Relaxed structures: PdNiAuIn

Biaxial strain was applied to PdNiAuIn in the (001) plane. Positive strain is tensile. Indices refer to the conventional cell of the ordered crystal (Pmmm). On the tetragonal axes of the simpler crystal in which Ni and Pd aren't told apart, (001) is of the type {100}. The atoms and the rest of the lattice relaxed, so that the only stress is the imposed one.

PdNiAuIn (Pmmm), relaxed in OFR2 (VASP):
{"group": "Pmmm", "cell": {"a": 3.77, "b": 3.993, "c": 4.07}, "sites": [["Au", "1f", 0.5, 0.5, 0], ["In", "1d", 0.5, 0, 0.5], ["Ni", "1a", 0, 0, 0], ["Pd", "1g", 0, 0.5, 0.5]]}

PdNiAuIn (Pmmm), relaxed in HSE03 (our DFT code):
{"group": "Pmmm", "cell": {"a": 3.775, "b": 4.025, "c": 4.113}, "sites": [["Au", "1f", 0.5, 0.5, 0], ["In", "1d", 0.5, 0, 0.5], ["Ni", "1a", 0, 0, 0], ["Pd", "1g", 0, 0.5, 0.5]]}

PdNiAuIn (Pmmm), relaxed in HSE06 (our DFT code):
{"group": "Pmmm", "cell": {"a": 3.772, "b": 4.021, "c": 4.109}, "sites": [["Au", "1f", 0.5, 0.5, 0], ["In", "1d", 0.5, 0, 0.5], ["Ni", "1a", 0, 0, 0], ["Pd", "1g", 0, 0.5, 0.5]]}

PdNiAuIn (Pmmm), relaxed in AM05 (SIESTA):
{"group": "Pmmm", "cell": {"a": 3.738, "b": 4.012, "c": 4.081}, "sites": [["Au", "1f", 0.5, 0.5, 0], ["In", "1d", 0.5, 0, 0.5], ["Ni", "1a", 0, 0, 0], ["Pd", "1g", 0, 0.5, 0.5]]}

PdNiAuIn (Pmmm), -1% biaxial strain in the (001) plane, relaxed in r2SCAN (our DFT code):
{"group": "Pmmm", "cell": {"a": 3.747, "b": 3.969, "c": 4.146}, "sites": [["Au", "1f", 0.5, 0.5, 0], ["In", "1d", 0.5, 0, 0.5], ["Ni", "1a", 0, 0, 0], ["Pd", "1g", 0, 0.5, 0.5]]}

PdNiAuIn (Pmmm), -1% biaxial strain in the (001) plane, relaxed in PBEsol (our DFT code):
{"group": "Pmmm", "cell": {"a": 3.724, "b": 3.951, "c": 4.112}, "sites": [["Au", "1f", 0.5, 0.5, 0], ["In", "1d", 0.5, 0, 0.5], ["Ni", "1a", 0, 0, 0], ["Pd", "1g", 0, 0.5, 0.5]]}

PdNiAuIn (Pmmm), -1% biaxial strain in the (001) plane, relaxed in rev-vdW-DF2 (VASP):
{"group": "Pmmm", "cell": {"a": 3.753, "b": 3.992, "c": 4.154}, "sites": [["Au", "1f", 0.5, 0.5, 0], ["In", "1d", 0.5, 0, 0.5], ["Ni", "1a", 0, 0, 0], ["Pd", "1g", 0, 0.5, 0.5]]}

PdNiAuIn (Pmmm), -1% biaxial strain in the (001) plane, relaxed in OFR2 (VASP):
{"group": "Pmmm", "cell": {"a": 3.733, "b": 3.953, "c": 4.116}, "sites": [["Au", "1f", 0.5, 0.5, 0], ["In", "1d", 0.5, 0, 0.5], ["Ni", "1a", 0, 0, 0], ["Pd", "1g", 0, 0.5, 0.5]]}

PdNiAuIn (Pmmm), -1% biaxial strain in the (001) plane, relaxed in HSE03 (our DFT code):
{"group": "Pmmm", "cell": {"a": 3.738, "b": 3.985, "c": 4.159}, "sites": [["Au", "1f", 0.5, 0.5, 0], ["In", "1d", 0.5, 0, 0.5], ["Ni", "1a", 0, 0, 0], ["Pd", "1g", 0, 0.5, 0.5]]}

PdNiAuIn (Pmmm), -1% biaxial strain in the (001) plane, relaxed in HSE06 (our DFT code):
{"group": "Pmmm", "cell": {"a": 3.734, "b": 3.981, "c": 4.155}, "sites": [["Au", "1f", 0.5, 0.5, 0], ["In", "1d", 0.5, 0, 0.5], ["Ni", "1a", 0, 0, 0], ["Pd", "1g", 0, 0.5, 0.5]]}

PdNiAuIn (Pmmm), -1% biaxial strain in the (001) plane, relaxed in AM05 (SIESTA):
{"group": "Pmmm", "cell": {"a": 3.7, "b": 3.972, "c": 4.126}, "sites": [["Au", "1f", 0.5, 0.5, 0], ["In", "1d", 0.5, 0, 0.5], ["Ni", "1a", 0, 0, 0], ["Pd", "1g", 0, 0.5, 0.5]]}

PdNiAuIn (Pmmm), -2% biaxial strain in the (001) plane, relaxed in r2SCAN (our DFT code):
{"group": "Pmmm", "cell": {"a": 3.71, "b": 3.929, "c": 4.192}, "sites": [["Au", "1f", 0.5, 0.5, 0], ["In", "1d", 0.5, 0, 0.5], ["Ni", "1a", 0, 0, 0], ["Pd", "1g", 0, 0.5, 0.5]]}

PdNiAuIn (Pmmm), -2% biaxial strain in the (001) plane, relaxed in PBEsol (our DFT code):
{"group": "Pmmm", "cell": {"a": 3.686, "b": 3.912, "c": 4.158}, "sites": [["Au", "1f", 0.5, 0.5, 0], ["In", "1d", 0.5, 0, 0.5], ["Ni", "1a", 0, 0, 0], ["Pd", "1g", 0, 0.5, 0.5]]}

PdNiAuIn (Pmmm), -2% biaxial strain in the (001) plane, relaxed in rev-vdW-DF2 (VASP):
{"group": "Pmmm", "cell": {"a": 3.715, "b": 3.952, "c": 4.199}, "sites": [["Au", "1f", 0.5, 0.5, 0], ["In", "1d", 0.5, 0, 0.5], ["Ni", "1a", 0, 0, 0], ["Pd", "1g", 0, 0.5, 0.5]]}

PdNiAuIn (Pmmm), -2% biaxial strain in the (001) plane, relaxed in OFR2 (VASP):
{"group": "Pmmm", "cell": {"a": 3.695, "b": 3.913, "c": 4.162}, "sites": [["Au", "1f", 0.5, 0.5, 0], ["In", "1d", 0.5, 0, 0.5], ["Ni", "1a", 0, 0, 0], ["Pd", "1g", 0, 0.5, 0.5]]}

PdNiAuIn (Pmmm), -2% biaxial strain in the (001) plane, relaxed in HSE03 (our DFT code):
{"group": "Pmmm", "cell": {"a": 3.7, "b": 3.944, "c": 4.203}, "sites": [["Au", "1f", 0.5, 0.5, 0], ["In", "1d", 0.5, 0, 0.5], ["Ni", "1a", 0, 0, 0], ["Pd", "1g", 0, 0.5, 0.5]]}

PdNiAuIn (Pmmm), -2% biaxial strain in the (001) plane, relaxed in HSE06 (our DFT code):
{"group": "Pmmm", "cell": {"a": 3.696, "b": 3.94, "c": 4.199}, "sites": [["Au", "1f", 0.5, 0.5, 0], ["In", "1d", 0.5, 0, 0.5], ["Ni", "1a", 0, 0, 0], ["Pd", "1g", 0, 0.5, 0.5]]}

PdNiAuIn (Pmmm), -2% biaxial strain in the (001) plane, relaxed in AM05 (SIESTA):
{"group": "Pmmm", "cell": {"a": 3.663, "b": 3.932, "c": 4.17}, "sites": [["Au", "1f", 0.5, 0.5, 0], ["In", "1d", 0.5, 0, 0.5], ["Ni", "1a", 0, 0, 0], ["Pd", "1g", 0, 0.5, 0.5]]}

PdNiAuIn (Pmmm), -3% biaxial strain in the (001) plane, relaxed in r2SCAN (our DFT code):
{"group": "Pmmm", "cell": {"a": 3.672, "b": 3.889, "c": 4.239}, "sites": [["Au", "1f", 0.5, 0.5, 0], ["In", "1d", 0.5, 0, 0.5], ["Ni", "1a", 0, 0, 0], ["Pd", "1g", 0, 0.5, 0.5]]}

PdNiAuIn (Pmmm), -3% biaxial strain in the (001) plane, relaxed in PBEsol (our DFT code):
{"group": "Pmmm", "cell": {"a": 3.649, "b": 3.872, "c": 4.204}, "sites": [["Au", "1f", 0.5, 0.5, 0], ["In", "1d", 0.5, 0, 0.5], ["Ni", "1a", 0, 0, 0], ["Pd", "1g", 0, 0.5, 0.5]]}

PdNiAuIn (Pmmm), -3% biaxial strain in the (001) plane, relaxed in rev-vdW-DF2 (VASP):
{"group": "Pmmm", "cell": {"a": 3.677, "b": 3.912, "c": 4.245}, "sites": [["Au", "1f", 0.5, 0.5, 0], ["In", "1d", 0.5, 0, 0.5], ["Ni", "1a", 0, 0, 0], ["Pd", "1g", 0, 0.5, 0.5]]}

PdNiAuIn (Pmmm), -3% biaxial strain in the (001) plane, relaxed in OFR2 (VASP):
{"group": "Pmmm", "cell": {"a": 3.657, "b": 3.874, "c": 4.209}, "sites": [["Au", "1f", 0.5, 0.5, 0], ["In", "1d", 0.5, 0, 0.5], ["Ni", "1a", 0, 0, 0], ["Pd", "1g", 0, 0.5, 0.5]]}

PdNiAuIn (Pmmm), -3% biaxial strain in the (001) plane, relaxed in HSE03 (our DFT code):
{"group": "Pmmm", "cell": {"a": 3.662, "b": 3.904, "c": 4.247}, "sites": [["Au", "1f", 0.5, 0.5, 0], ["In", "1d", 0.5, 0, 0.5], ["Ni", "1a", 0, 0, 0], ["Pd", "1g", 0, 0.5, 0.5]]}

PdNiAuIn (Pmmm), -3% biaxial strain in the (001) plane, relaxed in HSE06 (our DFT code):
{"group": "Pmmm", "cell": {"a": 3.659, "b": 3.9, "c": 4.243}, "sites": [["Au", "1f", 0.5, 0.5, 0], ["In", "1d", 0.5, 0, 0.5], ["Ni", "1a", 0, 0, 0], ["Pd", "1g", 0, 0.5, 0.5]]}

PdNiAuIn (Pmmm), -3% biaxial strain in the (001) plane, relaxed in AM05 (SIESTA):
{"group": "Pmmm", "cell": {"a": 3.626, "b": 3.891, "c": 4.214}, "sites": [["Au", "1f", 0.5, 0.5, 0], ["In", "1d", 0.5, 0, 0.5], ["Ni", "1a", 0, 0, 0], ["Pd", "1g", 0, 0.5, 0.5]]}

PdNiAuIn (Pmmm), -3% biaxial strain in the (001) plane, other dimensions held, relaxed in r2SCAN (our DFT code):
{"group": "Pmmm", "cell": {"a": 3.672, "b": 3.889, "c": 4.099}, "sites": [["Au", "1f", 0.5, 0.5, 0], ["In", "1d", 0.5, 0, 0.5], ["Ni", "1a", 0, 0, 0], ["Pd", "1g", 0, 0.5, 0.5]]}

PdNiAuIn (Pmmm), -3% biaxial strain in the (001) plane, other dimensions held, relaxed in PBEsol (our DFT code):
{"group": "Pmmm", "cell": {"a": 3.649, "b": 3.872, "c": 4.066}, "sites": [["Au", "1f", 0.5, 0.5, 0], ["In", "1d", 0.5, 0, 0.5], ["Ni", "1a", 0, 0, 0], ["Pd", "1g", 0, 0.5, 0.5]]}

PdNiAuIn (Pmmm), -3% biaxial strain in the (001) plane, other dimensions held, relaxed in rev-vdW-DF2 (VASP):
{"group": "Pmmm", "cell": {"a": 3.677, "b": 3.912, "c": 4.108}, "sites": [["Au", "1f", 0.5, 0.5, 0], ["In", "1d", 0.5, 0, 0.5], ["Ni", "1a", 0, 0, 0], ["Pd", "1g", 0, 0.5, 0.5]]}

PdNiAuIn (Pmmm), -3% biaxial strain in the (001) plane, other dimensions held, relaxed in OFR2 (VASP):
{"group": "Pmmm", "cell": {"a": 3.657, "b": 3.874, "c": 4.07}, "sites": [["Au", "1f", 0.5, 0.5, 0], ["In", "1d", 0.5, 0, 0.5], ["Ni", "1a", 0, 0, 0], ["Pd", "1g", 0, 0.5, 0.5]]}

PdNiAuIn (Pmmm), -3% biaxial strain in the (001) plane, other dimensions held, relaxed in HSE03 (our DFT code):
{"group": "Pmmm", "cell": {"a": 3.662, "b": 3.904, "c": 4.112}, "sites": [["Au", "1f", 0.5, 0.5, 0], ["In", "1d", 0.5, 0, 0.5], ["Ni", "1a", 0, 0, 0], ["Pd", "1g", 0, 0.5, 0.5]]}

PdNiAuIn (Pmmm), -3% biaxial strain in the (001) plane, other dimensions held, relaxed in HSE06 (our DFT code):
{"group": "Pmmm", "cell": {"a": 3.659, "b": 3.9, "c": 4.109}, "sites": [["Au", "1f", 0.5, 0.5, 0], ["In", "1d", 0.5, 0, 0.5], ["Ni", "1a", 0, 0, 0], ["Pd", "1g", 0, 0.5, 0.5]]}

PdNiAuIn (Pmmm), -3% biaxial strain in the (001) plane, other dimensions held, relaxed in AM05 (SIESTA):
{"group": "Pmmm", "cell": {"a": 3.626, "b": 3.891, "c": 4.081}, "sites": [["Au", "1f", 0.5, 0.5, 0], ["In", "1d", 0.5, 0, 0.5], ["Ni", "1a", 0, 0, 0], ["Pd", "1g", 0, 0.5, 0.5]]}
